Relaxed structures from a DFT study of B on N's site in GaN (P63mc)

They can include metastable forms and reference structures, such as a clean host or a free molecule. Learned potentials proposed many of the starting structures, and made any amorphous part.

A periodic cell (BGa36N35, charge -2), relaxed in r2SCAN:
72
Lattice="9.5516 0 0 4.7758 8.2719 0 0 0 10.3689" pbc="T T T"
Ga 3.174 1.83 0.011
Ga 6.392 1.83 0.013
Ga 9.558 1.845 0.012
Ga 4.785 4.603 0.018
Ga 7.987 4.591 0.013
Ga 11.131 4.592 0.01
Ga 6.376 7.383 0.015
Ga 9.557 7.357 0.007
Ga 12.74 7.382 0.014
N 3.231 1.832 1.953
N 6.322 1.83 1.954
B 9.549 1.832 1.96
N 4.78 4.598 1.962
N 7.949 4.634 1.955
N 11.161 4.637 1.952
N 6.398 7.322 1.956
N 12.705 7.317 1.955
N 9.552 7.352 1.958
Ga 1.581 0.933 2.598
Ga 4.775 0.916 2.591
Ga 7.97 0.925 2.596
Ga 3.172 3.669 2.572
Ga 6.389 3.666 2.574
Ga 9.557 3.656 2.594
Ga 7.96 6.432 2.59
Ga 11.142 6.432 2.591
Ga 4.777 6.458 2.574
N 3.191 3.681 4.54
N 6.373 3.679 4.541
N 4.78 6.438 4.542
N 1.636 0.902 4.602
N 4.781 0.918 4.55
N 7.928 0.901 4.601
N 9.558 3.723 4.598
N 7.967 6.438 4.55
N 11.144 6.438 4.551
Ga 9.557 1.842 5.107
Ga 3.196 1.843 5.187
Ga 6.366 1.841 5.186
Ga 4.782 4.6 5.173
Ga 7.962 4.603 5.185
Ga 11.153 4.604 5.186
Ga 6.375 7.351 5.186
Ga 9.555 7.355 5.185
Ga 12.736 7.351 5.187
N 3.199 1.85 7.136
N 6.353 1.848 7.135
N 9.552 1.837 7.094
N 4.778 4.596 7.137
N 7.944 4.602 7.134
N 11.162 4.601 7.136
N 6.367 7.335 7.136
N 12.738 7.334 7.136
N 9.552 7.352 7.141
Ga 1.592 0.92 7.738
Ga 7.96 0.919 7.738
Ga 9.552 3.676 7.737
Ga 4.776 0.922 7.79
Ga 3.187 3.678 7.791
Ga 6.368 3.676 7.79
Ga 4.777 6.433 7.791
Ga 7.958 6.432 7.791
Ga 11.146 6.431 7.79
N 1.625 0.91 9.656
N 4.782 0.922 9.731
N 7.939 0.909 9.655
N 3.192 3.682 9.739
N 6.376 3.681 9.738
N 9.559 3.712 9.654
N 4.783 6.442 9.739
N 7.967 6.439 9.731
N 11.149 6.44 9.731

A periodic cell (BGa36N35, atomic moments summing to 1.5 μB), relaxed in r2SCAN:
72
Lattice="9.5516 0 0 4.7758 8.2719 0 0 0 10.3689" pbc="T T T"
Ga 4.783 4.594 0.007
Ga 7.988 4.574 0.007
Ga 11.14 4.581 0.008
Ga 9.566 7.35 0.001
N 3.204 1.845 1.937
N 6.338 1.857 1.945
B 9.544 1.879 1.922
N 6.381 7.322 1.939
N 4.755 4.603 1.957
N 7.932 4.631 1.955
N 11.125 4.608 1.963
N 9.552 7.36 1.955
N 12.724 7.362 1.956
Ga 1.647 0.873 2.571
Ga 4.773 0.916 2.597
Ga 7.884 0.918 2.648
Ga 3.163 3.682 2.587
Ga 6.356 3.697 2.588
Ga 4.772 6.444 2.583
Ga 7.965 6.44 2.598
Ga 11.134 6.439 2.602
Ga 9.501 3.733 2.676
N 1.6 0.923 4.535
N 4.778 0.929 4.544
N 3.181 3.692 4.54
N 6.367 3.693 4.543
N 4.774 6.442 4.535
N 7.965 6.45 4.549
N 11.144 6.451 4.55
N 7.94 0.923 4.59
N 9.548 3.733 4.621
Ga 3.189 1.858 5.175
Ga 6.355 1.864 5.199
Ga 9.554 1.863 5.152
Ga 4.774 4.607 5.185
Ga 7.941 4.622 5.214
Ga 11.157 4.621 5.208
Ga 6.364 7.354 5.175
Ga 9.554 7.365 5.195
Ga 12.739 7.351 5.195
N 3.2 1.845 7.12
N 6.364 1.846 7.143
N 9.562 1.83 7.111
N 4.777 4.594 7.139
N 6.371 7.331 7.12
N 12.737 7.339 7.14
N 9.555 7.351 7.144
N 7.951 4.596 7.157
N 11.154 4.601 7.154
Ga 1.612 0.904 7.719
Ga 7.963 0.915 7.738
Ga 9.555 3.669 7.749
Ga 4.78 0.918 7.778
Ga 3.188 3.675 7.785
Ga 6.364 3.678 7.795
Ga 4.778 6.43 7.781
Ga 7.964 6.432 7.785
Ga 11.145 6.434 7.795
N 1.666 0.875 9.648
N 4.804 0.915 9.727
N 7.967 0.905 9.682
N 3.192 3.673 9.738
N 6.379 3.676 9.744
N 9.569 3.658 9.701
N 4.787 6.432 9.733
N 7.985 6.414 9.732
N 11.157 6.425 9.744
Ga 3.205 1.828 10.349
Ga 9.618 1.773 10.276
Ga 6.399 1.833 10.36
Ga 6.393 7.338 10.357
Ga 12.747 7.36 10.368

A periodic cell (BGa36N35, charge +2), relaxed in r2SCAN:
72
Lattice="9.5516 0 0 4.7758 8.2719 0 0 0 10.3689" pbc="T T T"
Ga 9.618 1.764 0.015
Ga 11.15 4.569 0.001
N 3.189 1.828 1.929
N 6.341 1.835 1.863
N 4.739 4.596 1.944
N 7.911 4.669 1.862
N 6.371 7.33 1.923
N 9.564 7.346 1.93
N 11.071 4.526 1.974
N 12.751 7.401 1.963
Ga 8.037 1.072 2.444
Ga 6.365 3.68 2.443
Ga 1.56 0.91 2.462
Ga 4.793 0.901 2.549
Ga 9.395 3.616 2.512
Ga 3.158 3.652 2.562
Ga 4.781 6.44 2.55
Ga 7.972 6.449 2.553
Ga 11.137 6.429 2.566
B 8.148 2.687 4.03
N 6.774 3.453 4.394
N 1.64 0.9 4.458
N 4.805 0.9 4.51
N 8.05 1.122 4.535
N 3.205 3.658 4.519
N 4.815 6.439 4.51
N 7.996 6.441 4.516
N 11.174 6.429 4.522
N 9.462 3.567 4.61
Ga 3.223 1.814 5.149
Ga 6.413 7.349 5.149
Ga 4.707 4.646 5.183
Ga 11.163 4.59 5.181
Ga 9.582 7.347 5.171
Ga 12.766 7.358 5.157
Ga 6.303 1.76 5.275
Ga 8.003 4.719 5.301
Ga 9.767 1.743 5.356
N 3.206 1.816 7.098
N 4.806 4.573 7.09
N 11.153 4.572 7.122
N 6.393 7.341 7.097
N 9.581 7.335 7.109
N 12.758 7.353 7.098
N 6.389 1.818 7.168
N 9.603 1.804 7.219
N 7.983 4.587 7.191
Ga 1.653 0.879 7.81
Ga 4.782 0.888 7.773
Ga 7.991 0.894 7.8
Ga 3.197 3.647 7.761
Ga 6.381 3.665 7.782
Ga 9.581 3.651 7.817
Ga 4.803 6.43 7.755
Ga 7.986 6.447 7.775
Ga 11.165 6.418 7.767
N 1.654 0.877 9.729
N 4.795 0.896 9.699
N 7.988 0.901 9.74
N 3.193 3.663 9.71
N 6.368 3.674 9.708
N 4.79 6.422 9.703
N 7.99 6.434 9.697
N 11.166 6.407 9.723
N 9.565 3.625 9.771
Ga 3.227 1.826 10.347
Ga 6.371 1.827 10.302
Ga 4.777 4.589 10.342
Ga 7.966 4.604 10.308
Ga 6.397 7.312 10.349
Ga 9.573 7.34 10.349
Ga 12.751 7.335 10.364

A periodic cell (BGa36N35, charge +2, atomic moments summing to 1.3 μB), relaxed in r2SCAN:
72
Lattice="9.5516 0 0 4.7758 8.2719 0 0 0 10.3689" pbc="T T T"
Ga 9.599 7.38 0.011
Ga 6.443 1.907 0.146
Ga 12.832 7.382 0.148
N 8.345 1.142 0.254
B 9.127 1.591 1.486
N 3.109 1.819 1.934
N 11.091 4.537 1.933
N 4.737 4.572 1.94
N 7.901 4.587 1.935
N 6.332 7.304 1.936
N 9.515 7.33 1.951
N 6.246 1.824 2.071
N 12.663 7.253 2.073
Ga 1.509 0.871 2.511
Ga 9.47 3.627 2.513
Ga 4.664 0.874 2.625
Ga 3.151 3.656 2.583
Ga 6.314 3.682 2.617
Ga 4.753 6.384 2.617
Ga 7.936 6.418 2.588
Ga 11.05 6.356 2.624
Ga 7.704 0.77 2.791
N 1.557 0.914 4.49
N 3.178 3.673 4.528
N 9.529 3.651 4.492
N 7.954 6.431 4.53
N 4.739 0.896 4.561
N 6.345 3.684 4.555
N 4.77 6.411 4.555
N 11.106 6.416 4.561
N 7.914 0.893 4.699
Ga 3.165 1.842 5.148
Ga 9.564 1.847 5.14
Ga 7.938 4.6 5.147
Ga 11.137 4.579 5.148
Ga 6.359 7.334 5.146
Ga 6.279 1.872 5.181
Ga 4.761 4.588 5.205
Ga 9.531 7.342 5.208
Ga 12.72 7.26 5.18
N 3.234 1.853 7.101
N 7.953 4.616 7.097
N 11.184 4.629 7.101
N 6.383 7.336 7.096
N 6.37 1.869 7.153
N 9.607 1.87 7.194
N 4.793 4.604 7.155
N 12.763 7.337 7.153
N 9.576 7.365 7.159
Ga 7.974 0.926 7.332
Ga 1.704 0.872 7.68
Ga 9.569 3.796 7.681
Ga 4.803 0.925 7.803
Ga 3.201 3.685 7.764
Ga 6.385 3.702 7.794
Ga 4.807 6.435 7.794
Ga 7.979 6.444 7.767
Ga 11.162 6.452 7.804
N 1.776 0.895 9.627
N 9.623 3.848 9.628
N 3.224 3.699 9.718
N 6.425 3.685 9.745
N 4.812 6.478 9.744
N 8.011 6.464 9.716
N 4.922 0.955 9.755
Ga 9.846 2.008 9.823
N 11.247 6.54 9.758
Ga 3.295 1.868 10.362
Ga 4.813 4.617 10.367
Ga 7.992 4.637 10.364
Ga 11.225 4.676 10.364
Ga 6.419 7.359 10.364

A periodic cell (BGa36N35, charge +4), relaxed in r2SCAN:
72
Lattice="9.5516 0 0 4.7758 8.2719 0 0 0 10.3689" pbc="T T T"
N 3.204 1.837 1.927
N 6.389 1.825 1.89
N 4.794 4.587 1.94
N 7.979 4.578 1.892
N 11.17 4.567 1.942
N 6.386 7.337 1.929
N 9.577 7.336 1.925
N 12.772 7.34 1.941
Ga 7.995 0.919 2.412
Ga 9.567 3.635 2.408
Ga 6.384 3.666 2.435
Ga 4.802 0.889 2.542
Ga 7.997 6.418 2.541
Ga 1.675 0.872 2.555
Ga 3.215 3.658 2.556
Ga 4.813 6.42 2.554
Ga 11.145 6.43 2.554
B 7.973 2.744 4.374
N 9.283 3.47 4.439
N 1.639 0.89 4.492
N 4.753 0.884 4.496
N 7.982 1.228 4.451
N 6.671 3.487 4.481
N 3.219 3.65 4.513
N 4.82 6.431 4.51
N 11.157 6.438 4.51
N 7.98 6.465 4.496
Ga 3.206 1.817 5.183
Ga 4.759 4.617 5.181
Ga 11.268 4.643 5.197
Ga 6.404 7.345 5.183
Ga 9.559 7.349 5.182
Ga 12.766 7.285 5.175
Ga 6.196 1.708 5.316
Ga 9.756 1.724 5.327
Ga 7.994 4.8 5.312
N 3.196 1.816 7.119
N 4.814 4.57 7.086
N 11.152 4.574 7.098
N 6.391 7.346 7.119
N 9.566 7.34 7.114
N 12.756 7.356 7.088
N 6.373 1.808 7.18
N 9.586 1.816 7.189
N 7.987 4.598 7.177
Ga 1.636 0.888 7.816
Ga 4.763 0.885 7.806
Ga 7.978 0.894 7.787
Ga 3.211 3.649 7.759
Ga 6.384 3.664 7.781
Ga 9.579 3.668 7.79
Ga 4.806 6.422 7.755
Ga 11.15 6.432 7.759
Ga 7.98 6.454 7.805
N 4.784 0.904 9.726
N 7.978 0.904 9.736
N 3.21 3.671 9.7
N 6.386 3.672 9.707
N 9.579 3.675 9.743
N 4.798 6.422 9.698
N 7.982 6.44 9.726
N 11.169 6.424 9.704
N 1.615 0.909 9.762
Ga 3.215 1.841 10.344
Ga 6.366 1.834 10.303
Ga 9.57 1.83 10.254
Ga 4.796 4.59 10.327
Ga 7.967 4.607 10.308
Ga 11.188 4.596 10.332
Ga 6.386 7.33 10.348
Ga 9.577 7.343 10.346
Ga 12.762 7.322 10.33

A periodic cell (BGa36N35, charge +1, atomic moments summing to 2.2 μB), relaxed in r2SCAN:
72
Lattice="9.5516 0 0 4.7758 8.2719 0 0 0 10.3689" pbc="T T T"
Ga 4.782 4.601 0.003
N 3.206 1.847 1.946
N 6.348 1.845 1.944
B 9.553 1.838 1.935
N 7.951 4.611 1.946
N 11.165 4.609 1.941
N 6.376 7.339 1.949
N 12.732 7.331 1.945
N 4.782 4.598 1.954
N 9.553 7.352 1.951
Ga 1.697 0.861 2.647
Ga 4.777 0.906 2.604
Ga 7.861 0.86 2.641
Ga 3.196 3.683 2.596
Ga 6.369 3.683 2.594
Ga 9.555 3.803 2.641
Ga 4.782 6.431 2.595
Ga 7.966 6.438 2.599
Ga 11.134 6.439 2.601
N 4.782 0.92 4.546
N 3.193 3.681 4.543
N 6.374 3.681 4.542
N 4.783 6.435 4.542
N 7.969 6.439 4.545
N 11.148 6.439 4.545
N 1.612 0.914 4.579
N 7.951 0.913 4.575
N 9.557 3.696 4.574
Ga 9.556 1.841 5.176
Ga 3.205 1.854 5.198
Ga 6.36 1.854 5.198
Ga 4.784 4.599 5.189
Ga 7.949 4.607 5.197
Ga 11.168 4.606 5.196
Ga 6.372 7.337 5.197
Ga 12.745 7.337 5.196
Ga 9.558 7.357 5.196
N 3.19 1.843 7.141
N 6.358 1.844 7.142
N 9.55 1.837 7.131
N 4.776 4.594 7.139
N 7.95 4.601 7.142
N 11.152 4.598 7.139
N 6.367 7.341 7.14
N 12.737 7.34 7.139
N 9.552 7.352 7.142
Ga 1.601 0.912 7.738
Ga 7.948 0.91 7.737
Ga 9.55 3.687 7.737
Ga 4.775 0.915 7.78
Ga 3.188 3.679 7.783
Ga 6.363 3.679 7.784
Ga 4.776 6.428 7.782
Ga 7.963 6.436 7.782
Ga 11.14 6.434 7.78
N 1.616 0.911 9.698
N 4.78 0.922 9.731
N 7.944 0.912 9.696
N 3.191 3.68 9.735
N 6.374 3.681 9.735
N 9.555 3.707 9.697
N 4.782 6.438 9.734
N 7.965 6.439 9.732
N 11.147 6.439 9.73
Ga 9.555 1.844 10.199
Ga 3.191 1.843 10.358
Ga 6.369 1.843 10.358
Ga 7.962 4.603 10.363
Ga 11.152 4.602 10.355
Ga 6.373 7.354 10.364
Ga 9.556 7.357 10.364
Ga 12.74 7.353 10.358

A periodic cell (BGa36N35, charge +3, atomic moments summing to 0.6 μB), relaxed in r2SCAN:
72
Lattice="9.5516 0 0 4.7758 8.2719 0 0 0 10.3689" pbc="T T T"
N 3.196 1.836 1.932
N 6.361 1.828 1.876
N 4.77 4.591 1.945
N 7.95 4.623 1.877
N 6.376 7.333 1.931
N 9.568 7.342 1.927
N 11.123 4.55 1.955
N 12.76 7.372 1.952
Ga 8.014 0.991 2.432
Ga 6.379 3.67 2.443
Ga 1.625 0.888 2.525
Ga 4.797 0.895 2.547
Ga 9.489 3.622 2.461
Ga 7.984 6.432 2.549
Ga 3.187 3.661 2.563
Ga 4.793 6.429 2.556
Ga 11.138 6.431 2.564
B 8.083 2.71 4.172
N 6.75 3.459 4.42
N 1.655 0.887 4.483
N 4.79 0.895 4.504
N 8.04 1.163 4.486
N 9.408 3.518 4.514
N 3.201 3.656 4.52
N 4.812 6.44 4.514
N 7.99 6.447 4.507
N 11.162 6.429 4.519
Ga 3.225 1.817 5.167
Ga 4.699 4.649 5.197
Ga 11.175 4.596 5.178
Ga 6.411 7.339 5.17
Ga 9.571 7.349 5.177
Ga 12.759 7.331 5.167
Ga 6.265 1.745 5.285
Ga 9.774 1.72 5.345
Ga 7.991 4.749 5.297
N 3.2 1.818 7.111
N 4.805 4.575 7.097
N 11.147 4.572 7.107
N 6.39 7.343 7.111
N 9.573 7.338 7.112
N 12.755 7.355 7.095
N 6.385 1.815 7.167
N 9.594 1.811 7.205
N 7.984 4.59 7.177
Ga 1.646 0.884 7.815
Ga 4.775 0.889 7.783
Ga 7.983 0.894 7.792
Ga 3.197 3.651 7.763
Ga 6.381 3.665 7.779
Ga 9.578 3.662 7.803
Ga 4.801 6.43 7.761
Ga 7.982 6.449 7.787
Ga 11.157 6.423 7.761
N 4.786 0.903 9.708
N 7.98 0.902 9.738
N 3.198 3.669 9.708
N 6.375 3.674 9.707
N 4.792 6.424 9.705
N 7.983 6.439 9.71
N 11.163 6.418 9.712
N 1.631 0.896 9.751
N 9.569 3.654 9.756
Ga 3.219 1.836 10.35
Ga 6.365 1.831 10.303
Ga 9.587 1.803 10.301
Ga 4.785 4.59 10.337
Ga 7.963 4.608 10.309
Ga 9.573 7.345 10.347
Ga 12.752 7.327 10.349
Ga 11.167 4.588 10.352
Ga 6.389 7.322 10.353

A periodic cell (BGa70N69, charge -2), relaxed in r2SCAN:
140
Lattice="9.5516 5.5146 -5.1844 3.1839 11.0292 5.1844 11.1435 -2.7573 5.1844" pbc="T T T"
N 7.911 4.538 -3.232
N 11.186 4.545 -3.233
B 9.549 7.352 -3.224
Ga 6.348 3.655 -2.59
Ga 9.55 3.71 -2.608
Ga 7.961 6.434 -2.589
Ga 11.139 6.44 -2.587
N 1.621 0.905 -0.711
N 6.352 3.662 -0.633
N 9.549 3.679 -0.646
N 12.745 3.667 -0.647
N 15.919 3.673 -0.649
N 7.915 6.407 -0.585
N 11.187 6.409 -0.584
N 14.347 6.429 -0.633
N 9.552 9.24 -0.585
N 12.735 9.19 -0.637
N 11.149 11.967 -0.633
Ga 9.549 7.352 -0.083
Ga 3.164 1.825 0.016
Ga 6.364 1.831 0.005
Ga 9.55 1.846 -0.019
Ga 12.742 1.838 -0.013
Ga 4.763 4.588 0.008
Ga 7.948 4.588 0.002
Ga 11.149 4.588 -0.001
Ga 14.33 4.59 -0.002
Ga 17.532 4.582 0.009
Ga 6.356 7.346 0.002
Ga 12.745 7.348 0.002
Ga 15.938 7.346 0.002
Ga 7.957 10.119 -0.002
Ga 11.144 10.12 0.002
Ga 14.324 10.108 -0.009
Ga 12.739 12.886 0.003
N 4.792 -0.926 1.948
N 9.552 1.842 1.927
N 12.744 1.842 1.931
N 14.3 4.594 1.949
N 9.551 7.354 1.922
N 19.081 7.417 1.949
N 14.33 10.112 1.946
N 17.504 10.129 1.942
N 9.536 12.845 1.95
N 15.932 12.853 1.942
N 3.256 1.828 1.958
N 6.396 1.835 1.956
N 15.903 1.829 1.953
N 4.775 4.596 1.961
N 7.956 4.587 1.961
N 11.136 4.584 1.957
N 17.438 4.582 1.951
N 1.619 4.665 1.957
N 6.358 7.356 1.961
N 12.744 7.358 1.961
N 15.925 7.352 1.953
N 7.945 10.111 1.956
N 11.152 10.116 1.961
N 12.737 12.873 1.953
Ga 4.804 0.914 2.595
Ga 7.979 0.915 2.591
Ga 11.147 0.927 2.561
Ga 14.317 0.915 2.597
Ga 3.16 3.663 2.582
Ga 6.365 3.673 2.592
Ga 9.547 3.67 2.592
Ga 12.723 3.672 2.595
Ga 15.891 3.671 2.594
Ga 4.77 6.435 2.592
Ga 7.966 6.438 2.567
Ga 11.136 6.434 2.563
Ga 14.334 6.431 2.583
Ga 17.541 6.415 2.575
Ga 20.698 6.429 2.594
Ga 6.359 9.192 2.592
Ga 9.547 9.186 2.563
Ga 12.739 9.194 2.585
Ga 15.926 9.19 2.578
Ga 19.099 9.212 2.583
Ga 7.948 11.941 2.596
Ga 11.143 11.956 2.583
Ga 14.329 11.955 2.578
Ga 17.519 11.954 2.581
Ga 15.934 14.693 2.584
N 9.524 -1.855 4.467
N 7.974 0.913 4.541
N 14.318 0.913 4.547
N 11.147 0.953 4.47
N 6.369 3.674 4.548
N 9.55 3.678 4.541
N 12.735 3.679 4.545
N 4.775 6.436 4.547
N 7.962 6.435 4.531
N 11.145 6.434 4.526
N 14.331 6.431 4.533
N 17.514 6.428 4.539
N 3.187 9.205 4.542
N 6.369 9.189 4.541
N 9.553 9.191 4.526
N 12.738 9.191 4.534
N 15.923 9.191 4.53
N 19.1 9.203 4.538
N 7.962 11.946 4.545
N 14.33 11.95 4.53
N 17.515 11.95 4.53
N 20.693 11.95 4.536
N 11.144 11.952 4.534
N 15.9 3.669 4.551
Ga 11.143 -0.916 5.196
Ga 9.577 1.827 5.192
Ga 12.714 1.828 5.199
Ga 7.964 4.597 5.175
Ga 11.142 4.596 5.177
Ga 14.32 4.597 5.189
Ga 12.738 7.348 5.161
Ga 15.925 7.347 5.165
Ga 6.371 7.356 5.175
Ga 9.555 7.355 5.163
Ga 4.779 10.138 5.194
Ga 7.959 10.109 5.177
Ga 11.141 10.114 5.161
Ga 14.33 10.111 5.166
Ga 17.515 10.116 5.172
Ga 20.691 10.115 5.183
Ga 19.105 12.869 5.184
Ga 22.286 12.893 5.194
N 11.145 4.615 7.132
N 14.338 4.623 7.14
N 12.739 7.348 7.107
N 9.558 7.357 7.12
N 15.922 7.353 7.111
N 11.141 10.116 7.107
N 14.33 10.112 7.107
N 17.517 10.117 7.116
Ga 12.732 9.189 7.741
Ga 15.928 9.192 7.747
Ga 12.744 3.704 7.779
Ga 11.151 6.446 7.771
Ga 14.334 6.454 7.776
Ga 9.564 9.192 7.771

A periodic cell (BGa70N69, atomic moments summing to 1.5 μB), relaxed in r2SCAN:
140
Lattice="9.5516 5.5146 -5.1844 3.1839 11.0292 5.1844 11.1435 -2.7573 5.1844" pbc="T T T"
N 11.173 4.549 -3.253
B 9.546 7.381 -3.256
N 7.947 4.608 -3.227
Ga 6.355 3.674 -2.592
Ga 9.551 3.691 -2.6
Ga 11.233 6.376 -2.626
Ga 7.863 6.44 -2.526
N 1.654 0.879 -0.729
N 12.738 3.675 -0.653
N 11.149 6.429 -0.659
N 6.36 3.673 -0.64
N 9.548 3.678 -0.647
N 15.925 3.679 -0.647
N 7.929 6.424 -0.591
N 14.332 6.432 -0.647
N 9.541 9.232 -0.575
N 12.728 9.193 -0.644
N 11.146 11.959 -0.638
Ga 3.195 1.827 -0.024
Ga 6.373 1.835 -0.002
Ga 9.552 1.838 -0.012
Ga 12.738 1.839 -0.014
Ga 4.766 4.592 0
Ga 7.953 4.581 0.009
Ga 11.143 4.591 -0.012
Ga 14.329 4.594 -0.009
Ga 17.524 4.593 -0.006
Ga 6.342 7.361 0.014
Ga 9.547 7.361 -0.026
Ga 12.737 7.356 -0.012
Ga 15.923 7.352 -0.004
Ga 7.938 10.132 0.018
Ga 11.149 10.126 0.013
Ga 14.324 10.11 -0.007
Ga 12.738 12.876 -0.002
N 4.789 -0.924 1.942
N 3.233 1.835 1.932
N 6.386 1.84 1.949
N 9.556 1.839 1.94
N 12.738 1.841 1.938
N 15.912 1.84 1.95
N 11.136 4.596 1.94
N 14.305 4.598 1.943
N 17.457 4.604 1.948
N 9.55 7.354 1.936
N 12.727 7.356 1.94
N 15.906 7.359 1.947
N 19.064 7.406 1.948
N 14.321 10.114 1.945
N 17.499 10.125 1.941
N 9.554 12.871 1.948
N 12.734 12.879 1.949
N 15.924 12.856 1.94
N 1.572 4.605 1.963
N 4.764 4.592 1.952
N 7.956 4.59 1.956
N 6.359 7.35 1.959
N 7.95 10.116 1.962
N 11.146 10.12 1.96
Ga 4.808 0.911 2.586
Ga 7.972 0.918 2.589
Ga 11.149 0.919 2.566
Ga 14.321 0.919 2.586
Ga 3.164 3.672 2.587
Ga 6.361 3.677 2.59
Ga 9.55 3.674 2.588
Ga 12.722 3.675 2.588
Ga 15.882 3.675 2.592
Ga 4.767 6.431 2.59
Ga 7.961 6.434 2.58
Ga 11.137 6.435 2.579
Ga 14.317 6.435 2.579
Ga 17.5 6.444 2.586
Ga 6.363 9.188 2.588
Ga 9.55 9.191 2.577
Ga 12.733 9.193 2.585
Ga 15.914 9.198 2.581
Ga 19.089 9.224 2.586
Ga 7.962 11.953 2.588
Ga 11.147 11.957 2.59
Ga 14.326 11.953 2.581
Ga 17.515 11.954 2.58
Ga 15.945 14.684 2.58
Ga 20.628 6.505 2.67
N 9.551 -1.846 4.504
N 7.965 0.916 4.543
N 11.148 0.911 4.514
N 14.32 0.915 4.541
N 6.366 3.675 4.542
N 9.554 3.668 4.539
N 12.728 3.666 4.541
N 15.906 3.674 4.544
N 4.773 6.433 4.542
N 7.966 6.428 4.534
N 11.144 6.428 4.532
N 14.32 6.427 4.529
N 17.51 6.434 4.539
N 3.185 9.197 4.538
N 6.38 9.176 4.536
N 9.557 9.186 4.532
N 12.736 9.187 4.535
N 15.921 9.192 4.534
N 19.104 9.203 4.538
N 7.976 11.943 4.537
N 11.147 11.95 4.539
N 14.329 11.951 4.533
N 17.515 11.956 4.531
N 20.699 11.955 4.542
Ga 11.208 -0.974 5.087
Ga 9.563 1.827 5.183
Ga 12.722 1.826 5.192
Ga 7.962 4.592 5.174
Ga 11.14 4.594 5.179
Ga 14.313 4.593 5.18
Ga 6.374 7.343 5.174
Ga 12.732 7.348 5.168
Ga 15.911 7.348 5.162
Ga 9.555 7.35 5.172
Ga 4.792 10.1 5.161
Ga 7.967 10.104 5.171
Ga 11.143 10.111 5.168
Ga 14.326 10.11 5.165
Ga 17.514 10.121 5.166
Ga 20.695 10.118 5.181
Ga 19.104 12.872 5.18
Ga 22.29 12.878 5.184
N 11.14 4.606 7.133
N 14.322 4.597 7.133
N 15.918 7.336 7.108
N 9.556 7.355 7.126
N 12.736 7.35 7.119
N 11.148 10.114 7.121
N 14.335 10.107 7.116
N 17.526 10.119 7.112
Ga 12.738 9.188 7.743
Ga 15.942 9.178 7.714
Ga 12.729 3.689 7.779
Ga 11.147 6.442 7.773
Ga 14.325 6.437 7.767
Ga 9.565 9.19 7.768
